Relaxed structures: CdZn3Se4

In CdZn3Se4, a fraction x of the Cd atoms was replaced by Hg. Every composition used one cell of 16 atoms with 2 of these sites, and the atoms and the lattice relaxed.

CdZn3Se4 (Cm), relaxed in PBE (VASP):
{"group": "Cm", "cell": {"a": 7.143, "b": 4.128, "c": 13.616, "beta": 90.0}, "sites": [["Cd", "2a", 0.4997, 0.5, 0.5037], ["Se", "2a", 0.0001, 0, 0.6997], ["Se", "2a", 0.1663, 0.5, 0.4229], ["Se", "2a", 0.3336, 0, 0.9416], ["Se", "2a", 0.5, 0.5, 0.1824], ["Zn", "2a", 0.0002, 0, 0.0001], ["Zn", "2a", 0.1666, 0.5, 0.2407], ["Zn", "2a", 0.3336, 0, 0.7588]]}

HgZn3Se4 (Cm), relaxed in PBE (VASP):
{"group": "Cm", "cell": {"a": 7.159, "b": 4.137, "c": 13.663, "beta": 90.01}, "sites": [["Hg", "2a", 0.4998, 0.5, 0.494], ["Se", "2a", 0.0003, 0, 0.2987], ["Se", "2a", 0.1664, 0.5, 0.5791], ["Se", "2a", 0.3336, 0, 0.0583], ["Se", "2a", 0.4997, 0.5, 0.8185], ["Zn", "2a", 0.0002, 0, 0], ["Zn", "2a", 0.1662, 0.5, 0.7607], ["Zn", "2a", 0.3338, 0, 0.2406]]}
